Computed properties of Ta3As4 (I4/mmm)

Ta3As4 was derived from Zr3Sb4 (I4/mmm) by replacing Zr by Ta, then replacing Sb by As.

Method
VASP relaxed the cell in r2SCAN, with PBE PAW potentials (As, Ta_pv), a 450 eV cutoff, Gaussian smearing of 0.1 eV. A copy was also relaxed with PBEsol (VASP) and the machine-learned potential MACE-MPA-0.

Computing times, on virtual CPUs of a shared Intel Xeon server
Method | k-points | One run
r2SCAN (VASP) | 11×11×11 | 5.5 min on 1 CPU
PBEsol (VASP) | 11×11×11 | 2.6 min on 1 CPU
MS-B86bl (VASP) | 11×11×11 | 5.2 min on 1 CPU
MACE-MPA-0 | n/a | under 1 s on 1 CPU
One run is the wall time to compute the 7-atom cell from scratch, at fixed geometry with those k-points, plus any analysis of its bands, orbitals and charges, which differs between methods.

The density of states is a broadened average over interpolated bands, and can be 20% or more from the value at the Fermi level itself.

Structure
The crystal is tetragonal (I4/mmm). Its primitive cell in fractional coordinates:
a, b, c = 3.394, 3.394, 10.611 Å; α, β, γ = 99.2°, 80.8°, 90°
Ta 0 0 0
Ta 0.2967 0.7033 0.4066
Ta 0.7033 0.2967 0.5934
As 0.1551 0.8449 0.6898
As 0.8449 0.1551 0.3102
As 0.4328 0.5672 0.1343
As 0.5672 0.4328 0.8657

Properties
Property | Method and value
Formation energy (eV/atom) | r2SCAN gives −0.395, PBEsol gives −0.437, MACE-MPA-0 gives −0.376
Volume per atom (Å³) | r2SCAN gives 17.01, PBEsol gives 16.60, MACE-MPA-0 gives 17.03
Bulk modulus (GPa) | MACE-MPA-0 gives 163
Density of states at E_F (states/eV per atom) | r2SCAN gives 0.34, PBEsol gives 0.36

It has no band gap in r2SCAN, and the states at the Fermi level are mainly Ta d and As p.

Stability
At 0 K, MACE-MPA-0 finds a vibration that is very soft or unstable.